Computed properties of Zr2CuAl (I4/mmm)

Zr2CuAl was modelled from Zr2ZnAl (I4/mmm) by replacing Zn by Cu.

Structure relaxed by r2SCAN in our DFT code. Relaxed separately: PBEsol (our DFT code).

Computing times, on virtual CPUs of a shared AMD EPYC server
Method | k-points | One run
r2SCAN (our DFT code) | 12×12×12 | 45 s on 1 CPU
PBEsol (our DFT code) | 12×12×12 | 26 s on 1 CPU
SCAN (GPAW) | 12×12×12 | not given
TM (VASP) | 12×12×12 | not given
HSE06 (our DFT code) | 10×10×10 | 27 s on 6 CPUs
HSE12s (our DFT code) | 10×10×10 | 51 s on 6 CPUs
One run is the wall time to compute the 4-atom cell from scratch, at fixed geometry with those k-points, plus any analysis of its bands, orbitals and charges, which differs between methods.

A machine-learned potential finds that this structure, once disturbed, distorts and gains at least 11 meV per atom. The plasma energy is the unscreened one, from the bands' slopes on the Fermi surface, which was sampled on a fine grid of its own, and not on the k-mesh. It is not the plasmon's energy, which is shifted by transitions between bands. Among metals that have been measured, Drude fits to optical data mostly come within 10% of such values for simple and noble metals. They are up to about 40% lower for transition metals and their compounds, and lower still for strongly correlated ones. The mean over directions is a root mean square. The product ρλ of resistivity and mean free path follows from the Fermi surface alone, which was sampled on a fine grid of its own, and not on the k-mesh. It assumes one mean free path λ for all electrons, and gives neither ρ nor λ by itself. The smaller it is, the less resistivity a thin film's or wire's surfaces add. As a guide to real films it is rough: among metals that have been measured, fits to resistivity against thickness match it for some, and are larger for most, at times tenfold. The mean over directions is a harmonic one.

The crystal is tetragonal (I4/mmm). Its primitive cell in fractional coordinates:
a, b, c = 4.905, 4.905, 4.905 Å; α, β, γ = 126.94°, 126.94°, 78.35°
Al 0.5 0.5 0
Cu 0 0 0
Zr 0.75 0.25 0.5
Zr 0.25 0.75 0.5

Property | Method and value
Formation energy (eV/atom) | r2SCAN gives −0.280, PBEsol gives −0.273
Volume per atom (Å³) | r2SCAN gives 18.26, PBEsol gives 17.71
Drude plasma energy (mean over directions), in eV | r2SCAN gives 3.66, PBEsol gives 4.59
Resistivity times mean free path, ρλ (mean over directions), in 10⁻¹⁶ Ω m² | r2SCAN gives 16.2, PBEsol gives 11.3

It has no band gap in r2SCAN, and the states at the Fermi level are mainly Zr d. It has none in HSE06 or HSE12s either.

At 0 K, PBEsol finds no imaginary vibration at the zone centre, though the machine-learned potential PET-MAD-S 1.6 finds it unstable, with imaginary vibration in a supercell of 32 atoms (down to 57i cm⁻¹).